Relaxed structures: LiAg2

A uniaxial stress strained LiAg2 along [010]. Positive strain is tensile. Indices refer to the conventional cell of the ordered crystal (P2/m). The atoms and the rest of the lattice relaxed, so that the only stress is the imposed one.

LiAg2 (P2/m), relaxed in LDA:
{"group": "P2/m", "cell": {"a": 4.684, "b": 2.857, "c": 6.839, "beta": 100.39}, "sites": [["Ag", "1c", 0, 0, 0.5], ["Ag", "1h", 0.5, 0.5, 0.5], ["Ag", "2m", 0.2545, 0, 0.1523], ["Li", "2n", 0.2395, 0.5, 0.8254]]}

LiAg2 (P2/m), +0.5% uniaxial strain along [010], relaxed in LDA:
{"group": "P2/m", "cell": {"a": 4.668, "b": 2.872, "c": 6.823, "beta": 100.21}, "sites": [["Ag", "1c", 0, 0, 0.5], ["Ag", "1h", 0.5, 0.5, 0.5], ["Ag", "2m", 0.2586, 0, 0.1515], ["Li", "2n", 0.2349, 0.5, 0.8249]]}

LiAg2 (P2/m), +1% uniaxial strain along [010], relaxed in LDA:
{"group": "P2/m", "cell": {"a": 4.651, "b": 2.886, "c": 6.809, "beta": 100.07}, "sites": [["Ag", "1c", 0, 0, 0.5], ["Ag", "1h", 0.5, 0.5, 0.5], ["Ag", "2m", 0.2628, 0, 0.1508], ["Li", "2n", 0.2303, 0.5, 0.8245]]}

LiAg2 (P2/m), +1.5% uniaxial strain along [010], relaxed in LDA:
{"group": "P2/m", "cell": {"a": 4.635, "b": 2.9, "c": 6.795, "beta": 99.94}, "sites": [["Ag", "1c", 0, 0, 0.5], ["Ag", "1h", 0.5, 0.5, 0.5], ["Ag", "2m", 0.2672, 0, 0.1501], ["Li", "2n", 0.2255, 0.5, 0.8242]]}

LiAg2 (P2/m), +1.5% uniaxial strain along [010], other dimensions held, relaxed in LDA:
{"group": "P2/m", "cell": {"a": 4.684, "b": 2.9, "c": 6.838, "beta": 100.38}, "sites": [["Ag", "1c", 0, 0, 0.5], ["Ag", "1h", 0.5, 0.5, 0.5], ["Ag", "2m", 0.2578, 0, 0.1528], ["Li", "2n", 0.2354, 0.5, 0.8258]]}
